Computed properties of MgGaScSe2STe (P1)

This crystal was derived from MgGaAlSe3Te (P1) by replacing 33.3% of the Se by S in an ordered pattern, then replacing Al by Sc.

Method
Structure relaxed by HSE06 in the program VASP. Relaxed separately: r2SCAN (VASP) and the machine-learned potential PET-MAD-S 1.6.

Computing times, on virtual CPUs of a shared Intel Xeon server
Method | k-points | One run
HSE06 (VASP) | 3×3×3 | 8.4 min on 8 CPUs
r2SCAN (VASP) | 5×5×5 | 7.8 min on 2 CPUs
revTPSS (VASP) | 5×5×5 | 10 min on 1 CPU
PET-MAD-S 1.6 | n/a | under 1 s on 1 CPU
One run is the wall time to compute the 7-atom cell from scratch, at fixed geometry with those k-points, plus any analysis of its bands, orbitals and charges, which differs between methods. Semilocal runs correct the energies, forces and stresses of HSE06 (VASP) for a coarse k-mesh, and a single run's time leaves them out.

Spin-orbit coupling is left out of the properties listed below, though the crystal holds Te. The formation energy's elemental references include the S8 molecule. The HSE06 k-mesh is coarse, which can put its gap about 0.05 eV off.

Structure
The crystal is triclinic, P1 (No. 1), with a = 5.670 Å, b = 5.920 Å, c = 7.139 Å, α = 112.7°, β = 112.7°, γ = 91.8°. Its sites are Mg (0.006, 0.999, 0.992); Sc (0.802, 0.264, 0.528); Ga (0.517, 0.485, 0.007); S (0.165, 0.148, 0.774); Se (0.618, 0.608, 0.753), (0.887, 0.378, 0.244); Te (0.389, 0.846, 0.279).

Properties
Property | HSE06 | r2SCAN | PET-MAD-S 1.6
Band gap (eV) | 2.12 | 1.52 | n/a
Formation energy (eV/atom) | −1.150 | −1.175 | −1.187
Volume per atom (Å³) | 28.47 | 28.31 | 28.19
Bulk modulus (GPa) | n/a | n/a | 32
Harmonic-mean electron mass (m_e) | 0.584 | 0.632 | n/a
Harmonic-mean hole mass (m_e) | 1.00 | 1.06 | n/a

In HSE06 the gap is indirect.

Stability
At 0 K, PET-MAD-S 1.6 finds no imaginary vibration in a supercell of 56 atoms.